Trigonal Ti3AlN4 from first principles

Ti3AlN4 was built from Sc3AlN4 (R-3m; itself made from ScN by substitution) by replacing Sc by Ti.

Method
r2SCAN: meta-GGA DFT, gave the structure
PBEsol: plane-wave DFT, relaxed for itself
MACE-MPA-0: machine-learned potential, relaxed for itself

Computing times, on virtual CPUs of a shared Intel Xeon (Granite Rapids) server
Method | k-points | One run
r2SCAN | 13×13×13 | 3.7 min on 1 CPU
PBEsol | 13×13×13 | 1.9 min on 1 CPU
r2SCAN+rVV10 | 13×13×13 | 2.6 min on 1 CPU
MACE-MPA-0 | n/a | under 1 s on 1 CPU
One run is the wall time to compute the 8-atom cell from scratch, at fixed geometry with those k-points, plus any analysis of its bands, orbitals and charges, which differs between methods.

The density of states is a broadened average over interpolated bands, and can be 20% or more from the value at the Fermi level itself.

Structure
Trigonal, R-3m (No. 166, hexagonal axes), with a = 2.956 Å, c = 29.221 Å
N 6c (0, 0, 0.3757), 6c (0, 0, 0.1281)
Al 3b (0, 0, 1/2)
Ti 6c (0, 0, 0.2505), 3a (0, 0, 0)

Stability
At 0 K, PBEsol finds no imaginary vibration at the zone centre.

Properties
Formation energy (eV/atom): r2SCAN gives −1.775, PBEsol gives −1.739, MACE-MPA-0 gives −1.596
Volume per atom (Å³): r2SCAN gives 9.22, PBEsol gives 9.08, MACE-MPA-0 gives 9.35
Bulk modulus (GPa): r2SCAN gives 287, PBEsol gives 287, MACE-MPA-0 gives 237
Density of states at E_F (states/eV per atom): r2SCAN gives 0.37, PBEsol gives 0.37
Shear modulus (GPa): r2SCAN gives 199, PBEsol gives 197, MACE-MPA-0 gives 148
Debye temperature from elasticity (K): r2SCAN gives 982, PBEsol gives 974, MACE-MPA-0 gives 850
Highest phonon at Γ (cm⁻¹): PBEsol gives 716, MACE-MPA-0 gives 713

It has no band gap in r2SCAN, and the states at the Fermi level are mainly Ti d.